Relaxed structures: BaSi2

In BaSi2, a fraction x of the Si atoms was replaced by Ge. Every composition used one cell of 6 atoms with 4 of these sites, and the atoms and the lattice relaxed.

BaSi2 (Cmmm), relaxed in PBEsol (GPAW):
{"group": "Cmmm", "cell": {"a": 4.118, "b": 7.113, "c": 5.001}, "sites": [["Ba", "2a", 0, 0, 0], ["Si", "4j", 0, 0.3331, 0.5]]}

BaSi2 (Cmmm), relaxed in SOGGA (VASP):
{"group": "Cmmm", "cell": {"a": 4.081, "b": 7.063, "c": 4.959}, "sites": [["Ba", "2a", 0, 0, 0], ["Si", "4j", 0, 0.3333, 0.5]]}

Ba2Si3Ge (Imm2), relaxed in PBEsol (GPAW):
{"group": "Imm2", "cell": {"a": 4.142, "b": 9.825, "c": 7.487}, "sites": [["Ba", "4d", 0, 0.2492, 0], ["Ge", "2b", 0, 0.5, 0.6664], ["Si", "2a", 0, 0, 0.345], ["Si", "2a", 0, 0, 0.6633], ["Si", "2b", 0, 0.5, 0.3253]]}

Ba2Si3Ge (Imm2), relaxed in SOGGA (VASP):
{"group": "Imm2", "cell": {"a": 4.114, "b": 9.77, "c": 7.361}, "sites": [["Ba", "4d", 0, 0.2497, 0.0001], ["Ge", "2b", 0, 0.5, 0.6657], ["Si", "2a", 0, 0, 0.3431], ["Si", "2a", 0, 0, 0.6645], ["Si", "2b", 0, 0.5, 0.3266]]}

BaSiGe (Amm2), relaxed in PBEsol (GPAW) (doubtful: the k-mesh, or the interpolation on it, may be too coarse):
{"group": "Amm2", "cell": {"a": 4.876, "b": 4.208, "c": 7.636}, "sites": [["Ba", "2a", 0, 0, 0], ["Ge", "2b", 0.5, 0, 0.6644], ["Si", "2b", 0.5, 0, 0.3356]]}

BaSiGe (Amm2), relaxed in SOGGA (VASP) (doubtful: the k-mesh, or the interpolation on it, may be too coarse):
{"group": "Amm2", "cell": {"a": 4.843, "b": 4.179, "c": 7.516}, "sites": [["Ba", "2a", 0, 0, 0], ["Ge", "2b", 0.5, 0, 0.6648], ["Si", "2b", 0.5, 0, 0.3352]]}

BaSiGe (Amm2), relaxed in r2SCAN (GPAW) (doubtful: the k-mesh, or the interpolation on it, may be too coarse):
{"group": "Amm2", "cell": {"a": 5.01, "b": 4.17, "c": 7.814}, "sites": [["Ba", "2a", 0, 0, 0], ["Ge", "2b", 0.5, 0, 0.6636], ["Si", "2b", 0.5, 0, 0.3364]]}

Ba2SiGe3 (Imm2), relaxed in PBEsol (GPAW):
{"group": "Imm2", "cell": {"a": 4.303, "b": 9.628, "c": 7.775}, "sites": [["Ba", "4d", 0, 0.2475, 0], ["Ge", "2a", 0, 0, 0.3458], ["Ge", "2b", 0, 0.5, 0.3237], ["Ge", "2b", 0, 0.5, 0.669], ["Si", "2a", 0, 0, 0.6615]]}

Ba2SiGe3 (Imm2), relaxed in SOGGA (VASP):
{"group": "Imm2", "cell": {"a": 4.271, "b": 9.559, "c": 7.675}, "sites": [["Ba", "4d", 0, 0.2479, 0], ["Ge", "2a", 0, 0, 0.3452], ["Ge", "2b", 0, 0.5, 0.324], ["Ge", "2b", 0, 0.5, 0.6683], ["Si", "2a", 0, 0, 0.6626]]}

BaGe2 (Cmmm), relaxed in PBEsol (GPAW) (doubtful: the k-mesh, or the interpolation on it, may be too coarse):
{"group": "Cmmm", "cell": {"a": 4.543, "b": 7.577, "c": 4.79}, "sites": [["Ba", "2a", 0, 0, 0], ["Ge", "4j", 0, 0.3312, 0.5]]}

BaGe2 (Cmmm), relaxed in SOGGA (VASP) (doubtful: the k-mesh, or the interpolation on it, may be too coarse):
{"group": "Cmmm", "cell": {"a": 4.482, "b": 7.547, "c": 4.743}, "sites": [["Ba", "2a", 0, 0, 0], ["Ge", "4j", 0, 0.3317, 0.5]]}

BaGe2 (Cmmm), relaxed in r2SCAN (GPAW) (doubtful: the k-mesh, or the interpolation on it, may be too coarse):
{"group": "Cmmm", "cell": {"a": 4.625, "b": 7.523, "c": 4.927}, "sites": [["Ba", "2a", 0, 0, 0], ["Ge", "4j", 0, 0.3295, 0.5]]}
